Relaxed structures: ScIn2GaN4

In ScIn2GaN4, one Ga atom in 6 was replaced by Al or Si. All runs used one cell of 48 atoms, in which the atoms and the lattice relaxed.

ScIn2GaN4 (C2/m), relaxed in r2SCAN+D3(BJ):
{"group": "C2/m", "cell": {"a": 10.536, "b": 3.186, "c": 5.522, "beta": 99.74}, "sites": [["Ga", "2a", 0, 0, 0], ["In", "4i", 0.248, 0.5, 0.2476], ["N", "4i", 0.1154, 0.5, 0.8829], ["N", "4i", 0.1194, 0, 0.3703], ["Sc", "2d", 0, 0.5, 0.5]]}

Al substituting for Ga in ScIn2GaN4 (C2/m), 1 in 6, relaxed in r2SCAN:
{"group": "C2/m", "cell": {"a": 13.941, "b": 9.58, "c": 10.563, "beta": 128.51}, "sites": [["Al", "2a", 0, 0, 0], ["Ga", "2d", 0, 0.5, 0.5], ["Ga", "4g", 0, 0.3328, 0], ["Ga", "4h", 0, 0.1663, 0.5], ["In", "4i", 0.1241, 0, 0.3757], ["In", "4i", 0.1246, 0.5, 0.8761], ["In", "8j", 0.1234, 0.3329, 0.3751], ["In", "8j", 0.1234, 0.1664, 0.8761], ["N", "4i", 0.0584, 0.5, 0.1738], ["N", "4i", 0.0584, 0, 0.6735], ["N", "4i", 0.1809, 0, 0.0649], ["N", "4i", 0.184, 0.5, 0.5651], ["N", "8j", 0.058, 0.1632, 0.1712], ["N", "8j", 0.0588, 0.3331, 0.6748], ["N", "8j", 0.1854, 0.3336, 0.0656], ["N", "8j", 0.1855, 0.1668, 0.5657], ["Sc", "4i", 0.2499, 0, 0.75], ["Sc", "8j", 0.2495, 0.1664, 0.2498]]}

Al substituting for Ga in ScIn2GaN4 (C2/m), 1 in 6, relaxed in PBEsol:
{"group": "C2/m", "cell": {"a": 13.904, "b": 9.562, "c": 10.528, "beta": 128.45}, "sites": [["Al", "2a", 0, 0, 0], ["Ga", "2d", 0, 0.5, 0.5], ["Ga", "4g", 0, 0.3329, 0], ["Ga", "4h", 0, 0.1664, 0.5], ["In", "4i", 0.1243, 0, 0.3761], ["In", "4i", 0.1248, 0.5, 0.8764], ["In", "8j", 0.1235, 0.3329, 0.3753], ["In", "8j", 0.1235, 0.1665, 0.8765], ["N", "4i", 0.0583, 0.5, 0.1734], ["N", "4i", 0.0583, 0, 0.6732], ["N", "4i", 0.181, 0, 0.0659], ["N", "4i", 0.1845, 0.5, 0.5661], ["N", "8j", 0.058, 0.1634, 0.1709], ["N", "8j", 0.0588, 0.3332, 0.6744], ["N", "8j", 0.1858, 0.1668, 0.5667], ["N", "8j", 0.1859, 0.3336, 0.0667], ["Sc", "4i", 0.2499, 0, 0.7499], ["Sc", "8j", 0.2495, 0.1664, 0.2498]]}

Al substituting for Ga in ScIn2GaN4 (C2/m), 1 in 6, relaxed in r2SCAN+D3(BJ):
{"group": "C2/m", "cell": {"a": 13.886, "b": 9.547, "c": 10.524, "beta": 128.5}, "sites": [["Al", "2a", 0, 0, 0], ["Ga", "2d", 0, 0.5, 0.5], ["Ga", "4g", 0, 0.3328, 0], ["Ga", "4h", 0, 0.1664, 0.5], ["In", "4i", 0.1242, 0, 0.3756], ["In", "4i", 0.1247, 0.5, 0.8759], ["In", "8j", 0.1234, 0.3329, 0.3748], ["In", "8j", 0.1235, 0.1664, 0.8759], ["N", "4i", 0.0584, 0.5, 0.1738], ["N", "4i", 0.0584, 0, 0.6736], ["N", "4i", 0.1806, 0, 0.0647], ["N", "4i", 0.184, 0.5, 0.565], ["N", "8j", 0.058, 0.1634, 0.1712], ["N", "8j", 0.0589, 0.3332, 0.6748], ["N", "8j", 0.1853, 0.1668, 0.5655], ["N", "8j", 0.1853, 0.3336, 0.0655], ["Sc", "4i", 0.2499, 0, 0.75], ["Sc", "8j", 0.2495, 0.1664, 0.2498]]}

Si substituting for Ga in ScIn2GaN4 (C2/m), 1 in 6, relaxed in r2SCAN:
48
Lattice="4.3368 4.7888 5.5084 4.3368 -4.7888 5.5084 6.2381 -4.7888 -5.4876" pbc="T T T"
Si 6.326 -4.786 -5.236
N 7.1 -4.786 -3.566
Sc 5.762 -3.171 -2.687
In 8.219 -4.786 -1.307
In 8.21 -1.564 -1.338
N 6.683 -3.168 -0.657
Ga 10.569 -6.445 0.062
Ga 10.569 -3.128 0.062
Ga 5.281 -1.572 0.051
N 9.363 -8.166 0.627
N 3.956 -3.134 0.622
N 9.363 -1.407 0.627
N 9.218 -4.786 0.683
N 3.962 0.002 0.666
In 7.635 -6.362 1.384
In 7.635 -3.211 1.384
In 2.406 -1.608 1.378
In 7.685 0.002 1.376
N 11.446 -6.396 2.019
N 6.143 -4.786 2.009
N 11.446 -3.177 2.019
N 6.21 -1.604 2.065
N 6.21 1.609 2.065
Sc 10.083 -4.786 2.758
Sc 4.773 -3.221 2.78
Sc 10.099 -1.613 2.821
Sc 4.818 0.002 2.793
N 8.676 -6.387 3.433
N 8.676 -3.186 3.433
N 3.423 -1.592 3.481
N 8.753 0.002 3.524
N 3.423 1.597 3.481
In 7.254 -1.584 4.143
In 7.254 1.589 4.143
In 7.215 -4.786 4.172
In 12.547 -3.22 4.171
N 5.711 0.002 4.842
N 10.928 -4.786 4.876
N 5.542 -3.366 4.92
N 11.02 -1.616 4.852
N 5.542 3.371 4.92
Ga 9.596 0.002 5.532
Ga 9.618 -3.212 5.559
N 8.293 -1.65 6.131
In 6.678 0.002 6.844
In 6.743 -3.176 6.887
Sc 9.11 -1.563 8.288
N 7.686 0.002 8.806

Si substituting for Ga in ScIn2GaN4 (C2/m), 1 in 6, relaxed in PBEsol:
48
Lattice="4.316 4.7772 5.489 4.316 -4.7772 5.489 6.2179 -4.7772 -5.476" pbc="T T T"
Si 6.292 -4.775 -5.265
N 7.063 -4.775 -3.568
Sc 5.741 -3.168 -2.696
In 8.185 -4.775 -1.316
In 8.18 -1.565 -1.338
N 6.647 -3.164 -0.659
Ga 10.531 -6.412 0.043
Ga 10.531 -3.138 0.043
Ga 5.257 -1.573 0.026
N 9.322 -8.136 0.623
N 3.936 -3.135 0.627
N 9.322 -1.413 0.623
N 9.186 -4.775 0.676
N 3.947 0.002 0.664
In 7.608 -6.35 1.375
In 7.608 -3.2 1.375
In 2.388 -1.601 1.371
In 7.648 0.002 1.367
N 11.4 -6.377 2.015
N 6.116 -4.775 2.003
N 11.4 -3.173 2.015
N 6.178 -1.602 2.063
N 6.178 1.607 2.063
Sc 10.051 -4.775 2.745
Sc 4.76 -3.207 2.767
Sc 10.057 -1.605 2.794
Sc 4.795 0.002 2.768
N 8.654 -6.372 3.427
N 8.654 -3.178 3.427
N 3.415 -1.586 3.47
N 8.721 0.002 3.504
N 3.415 1.591 3.47
In 7.221 -1.579 4.128
In 7.221 1.583 4.128
In 7.186 -4.775 4.151
In 12.496 -3.208 4.151
N 10.963 -1.609 4.83
N 5.668 0.002 4.833
N 10.882 -4.775 4.852
N 5.515 -3.353 4.895
N 5.515 3.358 4.895
Ga 9.573 -3.199 5.515
Ga 9.563 0.002 5.503
N 8.252 -1.638 6.116
In 6.66 0.002 6.834
In 6.704 -3.171 6.86
Sc 9.076 -1.565 8.256
N 7.68 0.002 8.823

Si substituting for Ga in ScIn2GaN4 (C2/m), 1 in 6, relaxed in r2SCAN+D3(BJ):
48
Lattice="4.3164 4.7713 5.4812 4.3164 -4.7713 5.4812 6.2153 -4.7713 -5.4657" pbc="T T T"
Si 6.296 -4.769 -5.235
N 7.07 -4.769 -3.558
Sc 5.738 -3.162 -2.686
In 8.179 -4.769 -1.311
In 8.173 -1.56 -1.336
N 6.647 -3.161 -0.654
Ga 10.529 -6.408 0.047
Ga 10.529 -3.13 0.047
Ga 5.257 -1.571 0.03
N 9.318 -8.127 0.622
N 3.936 -3.132 0.623
N 9.318 -1.411 0.622
N 9.18 -4.769 0.676
N 3.943 0.002 0.662
In 7.612 -6.343 1.374
In 7.612 -3.195 1.374
In 2.396 -1.601 1.37
In 7.651 0.002 1.367
N 11.404 -6.371 2.009
N 6.125 -4.769 2.001
N 11.404 -3.167 2.009
N 6.184 -1.599 2.054
N 6.184 1.604 2.054
Sc 10.048 -4.769 2.742
Sc 4.757 -3.206 2.763
Sc 10.054 -1.604 2.795
Sc 4.795 0.002 2.766
N 8.646 -6.363 3.429
N 8.646 -3.175 3.429
N 3.406 -1.585 3.467
N 8.71 0.002 3.503
N 3.406 1.59 3.467
In 7.182 -4.769 4.145
In 12.49 -3.206 4.145
In 7.214 -1.579 4.123
In 7.214 1.583 4.123
N 10.886 -4.769 4.848
N 10.963 -1.606 4.828
N 5.671 0.002 4.824
N 5.521 -3.346 4.893
N 5.521 3.351 4.893
Ga 9.573 -3.196 5.512
Ga 9.561 0.002 5.497
N 8.252 -1.635 6.104
In 6.661 0.002 6.816
In 6.712 -3.166 6.851
Sc 9.073 -1.56 8.244
N 7.664 0.002 8.793
